Relaxed structures: Ag2CO3

In Ag2CO3, one Ag atom in 12 was replaced by Be, Lu or Re. All runs used one cell of 36 atoms, in which the atoms and the lattice relaxed.

Ag2CO3 (P21/m), relaxed in r2SCAN+D3(BJ)+SOC:
{"group": "P2_1/m", "cell": {"a": 3.122, "b": 9.607, "c": 4.874, "beta": 92.38}, "sites": [["Ag", "4f", 0.2356, 0.5724, 0.1997], ["C", "2e", 0.2148, 0.25, 0.2845], ["O", "2e", 0.0465, 0.25, 0.0369], ["O", "4f", 0.2988, 0.1344, 0.4065]]}

Lu substituting for Ag in Ag2CO3 (P21/m), 1 in 12, relaxed in r2SCAN:
36
Lattice="-3.5726 -0.0459 5.2882 5.9954 -0.2025 4.7729 -0.1525 9.7564 -0.2261" pbc="T T T"
O -0.078 2.311 0.143
Ag 0.804 9.103 0.674
Lu 0.612 5.62 1.203
C 0.431 2.385 1.33
O 0.592 3.565 1.844
O 0.74 1.348 1.984
O -0.969 6.549 2.284
O 2.066 6.241 2.61
O -1.252 8.724 2.648
O 1.948 8.451 2.735
C -0.866 7.589 3.09
C 2.265 7.344 3.276
Ag 2.151 0.685 3.943
Ag -1.051 0.823 4.081
Ag -1.405 4.475 4.076
Ag 1.184 3.731 4.195
O -0.378 7.398 4.24
O 2.778 7.269 4.448
O -3.427 7.084 4.954
O 2.824 2.383 5.13
Ag 2.968 5.352 5.592
O -0.453 2.126 5.659
Ag 0.167 8.892 5.651
Ag 3.237 9.06 5.725
Ag 0.112 5.161 6.24
C 3.295 2.414 6.328
C 0.065 1.971 6.822
O 3.521 3.579 6.857
O 3.551 1.341 6.975
O 0.44 0.783 7.229
O 0.199 2.968 7.596
O 1.677 7.948 7.959
O 1.605 5.736 8.077
C 1.94 6.879 8.576
Ag 1.79 0.256 9.045
Ag 1.786 3.804 9.039

Lu substituting for Ag in Ag2CO3 (P21/m), 1 in 12, relaxed in PBEsol:
36
Lattice="-3.7165 0.0052 5.4195 5.8867 -0.2165 4.6528 -0.2127 9.6386 -0.1749" pbc="T T T"
O -0.148 2.241 0.162
Lu 0.485 5.494 1.301
C 0.37 2.275 1.361
O 0.506 3.436 1.923
O 0.693 1.208 1.96
O -1.047 6.536 2.329
O 1.99 6.2 2.584
O 1.895 8.419 2.724
O -1.53 8.645 2.84
C -0.959 7.547 3.169
C 2.18 7.298 3.262
Ag 2.009 0.723 3.91
Ag -1.208 0.817 4.187
Ag -1.657 4.533 4.193
Ag 0.858 3.692 4.295
O -0.317 7.363 4.251
O 2.667 7.209 4.452
O 2.591 2.424 5.075
O -3.557 6.995 5.141
Ag 2.712 5.32 5.549
Ag 0.092 8.84 5.676
Ag 3.127 9.014 5.656
O -0.759 2.125 5.759
Ag -2.791 8.938 6.051
C 3.121 2.446 6.258
Ag -0.123 5.179 6.323
O 3.316 3.619 6.798
O 3.466 1.376 6.864
C -0.123 1.967 6.873
O 0.394 0.809 7.203
O -0.014 2.959 7.66
O 1.346 7.858 8.071
O 1.312 5.641 8.162
C 1.655 6.788 8.669
Ag 1.557 0.219 9.117
Ag 1.526 3.757 9.109
